Relaxed structures: SO2

In SO2, every S atom was replaced by Se or Te. Each began in the structure of SO2, and the atoms and the lattice relaxed within its symmetry.

SO2 (Aea2), relaxed in r2SCAN+D3(BJ) (our DFT code) (doubtful):
{"group": "Aea2", "cell": {"a": 5.901, "b": 5.831, "c": 6.06}, "sites": [["O", "8b", 0.143, 0.3474, 0.3796], ["S", "4a", 0, 0, 0.0049]]}

SO2 (Aea2), relaxed in rVV10 (VASP):
{"group": "Aea2", "cell": {"a": 5.904, "b": 5.729, "c": 5.948}, "sites": [["O", "8b", 0.1429, 0.3414, 0.3779], ["S", "4a", 0, 0, 0.0082]]}

SO2 (Aea2), relaxed in PBEsol+D3(BJ) (our DFT code):
{"group": "Aea2", "cell": {"a": 5.879, "b": 5.71, "c": 6.024}, "sites": [["O", "8b", 0.1433, 0.342, 0.3789], ["S", "4a", 0, 0, 0.0061]]}

SO2 (Aea2), relaxed in SCAN+rVV10 (VASP):
{"group": "Aea2", "cell": {"a": 5.791, "b": 5.707, "c": 5.937}, "sites": [["O", "8b", 0.144, 0.3443, 0.3789], ["S", "4a", 0, 0, 0.0063]]}

SO2 (Aea2), relaxed in HSE06+D3(BJ) (our DFT code):
{"group": "Aea2", "cell": {"a": 6.002, "b": 5.886, "c": 6.153}, "sites": [["O", "8b", 0.1394, 0.3494, 0.3807], ["S", "4a", 0, 0, 0.0027]]}

SO2 (Aea2), relaxed in LDA (SIESTA):
{"group": "Aea2", "cell": {"a": 5.449, "b": 5.366, "c": 5.446}, "sites": [["O", "8b", 0.1567, 0.3333, 0.3724], ["S", "4a", 0, 0, 0.0191]]}

SeO2 (Aea2), unstable to distortion according to a learned potential, relaxed in r2SCAN+D3(BJ) (our DFT code) (doubtful):
{"group": "Aea2", "cell": {"a": 5.829, "b": 5.667, "c": 5.853}, "sites": [["O", "8b", 0.1553, 0.3303, 0.3675], ["Se", "4a", 0, 0, 0.0289]]}

SeO2 (Aea2), unstable to distortion according to a learned potential, relaxed in rVV10 (VASP):
{"group": "Aea2", "cell": {"a": 5.863, "b": 5.613, "c": 5.791}, "sites": [["O", "8b", 0.1565, 0.3224, 0.3649], ["Se", "4a", 0, 0, 0.0343]]}

SeO2 (Aea2), unstable to distortion according to a learned potential, relaxed in PBEsol+D3(BJ) (our DFT code):
{"group": "Aea2", "cell": {"a": 5.684, "b": 5.472, "c": 5.653}, "sites": [["O", "8b", 0.159, 0.3217, 0.3644], ["Se", "4a", 0, 0, 0.0351]]}

SeO2 (Aea2), unstable to distortion according to a learned potential, relaxed in r2SCAN+rVV10 (VASP):
{"group": "Aea2", "cell": {"a": 5.781, "b": 5.614, "c": 5.774}, "sites": [["O", "8b", 0.157, 0.3277, 0.3661], ["Se", "4a", 0, 0, 0.0317]]}

SeO2 (Aea2), unstable to distortion according to a learned potential, relaxed in SCAN+rVV10 (VASP):
{"group": "Aea2", "cell": {"a": 5.75, "b": 5.576, "c": 5.749}, "sites": [["O", "8b", 0.1576, 0.3262, 0.3659], ["Se", "4a", 0, 0, 0.0322]]}

SeO2 (Aea2), unstable to distortion according to a learned potential, relaxed in HSE06+D3(BJ) (our DFT code):
{"group": "Aea2", "cell": {"a": 5.859, "b": 5.674, "c": 5.828}, "sites": [["O", "8b", 0.1529, 0.3316, 0.3677], ["Se", "4a", 0, 0, 0.0285]]}

SeO2 (Aea2), unstable to distortion according to a learned potential, relaxed in LDA (SIESTA):
{"group": "Aea2", "cell": {"a": 5.53, "b": 5.281, "c": 5.198}, "sites": [["O", "8b", 0.1685, 0.3141, 0.3528], ["Se", "4a", 0, 0, 0.0584]]}

TeO2 (Aea2), unstable to distortion according to a learned potential, relaxed in r2SCAN+D3(BJ) (our DFT code) (doubtful):
{"group": "Aea2", "cell": {"a": 6.046, "b": 5.676, "c": 4.991}, "sites": [["O", "8b", 0.155, 0.3261, 0.333], ["Te", "4a", 0, 0, 0.098]]}

TeO2 (Aea2), unstable to distortion according to a learned potential, relaxed in rVV10 (VASP):
{"group": "Aea2", "cell": {"a": 5.941, "b": 5.648, "c": 5.243}, "sites": [["O", "8b", 0.164, 0.3163, 0.3358], ["Te", "4a", 0, 0, 0.0924]]}

TeO2 (Aea2), unstable to distortion according to a learned potential, relaxed in PBEsol+D3(BJ) (our DFT code) (doubtful: it relaxed to a cell whose proportions differ from the given one's by over 8%):
{"group": "Aea2", "cell": {"a": 5.67, "b": 5.493, "c": 5.116}, "sites": [["O", "8b", 0.1699, 0.3129, 0.3306], ["Te", "4a", 0, 0, 0.1029]]}

TeO2 (Aea2), unstable to distortion according to a learned potential, relaxed in r2SCAN+rVV10 (VASP):
{"group": "Aea2", "cell": {"a": 6.038, "b": 5.673, "c": 4.91}, "sites": [["O", "8b", 0.1541, 0.3277, 0.3294], ["Te", "4a", 0, 0, 0.1052]]}

TeO2 (Aea2), unstable to distortion according to a learned potential, relaxed in SCAN+rVV10 (VASP):
{"group": "Aea2", "cell": {"a": 5.917, "b": 5.608, "c": 5.059}, "sites": [["O", "8b", 0.1589, 0.3218, 0.3323], ["Te", "4a", 0, 0, 0.0993]]}

TeO2 (Aea2), unstable to distortion according to a learned potential, relaxed in HSE06+D3(BJ) (our DFT code):
{"group": "Aea2", "cell": {"a": 6.028, "b": 5.644, "c": 4.865}, "sites": [["O", "8b", 0.153, 0.3285, 0.3298], ["Te", "4a", 0, 0, 0.1045]]}
